Relaxed structures: GaAl3N4

In GaAl3N4, every N atom was replaced by As or Sb. Each began in the structure of GaAl3N4, and the atoms and the lattice relaxed within its symmetry.

GaAl3N4 (I-42m), relaxed in LDA (GPAW):
{"group": "I-42m", "cell": {"a": 4.393, "c": 8.781}, "sites": [["Al", "2a", 0, 0, 0], ["Al", "4d", 0, 0.5, 0.25], ["Ga", "2b", 0, 0, 0.5], ["N", "8i", 0.2419, 0.2419, 0.8715]]}

GaAl3As4 (I-42m), relaxed in LDA (CP2K):
{"group": "I-42m", "cell": {"a": 5.629, "c": 11.259}, "sites": [["Al", "2a", 0, 0, 0], ["Al", "4d", 0, 0.5, 0.25], ["As", "8i", 0.2498, 0.2498, 0.8747], ["Ga", "2b", 0, 0, 0.5]]}

GaAl3Sb4 (I-42m), relaxed in LDA (GPAW):
{"group": "I-42m", "cell": {"a": 6.09, "c": 12.178}, "sites": [["Al", "2a", 0, 0, 0], ["Al", "4d", 0, 0.5, 0.25], ["Ga", "2b", 0, 0, 0.5], ["Sb", "8i", 0.2487, 0.2487, 0.3754]]}
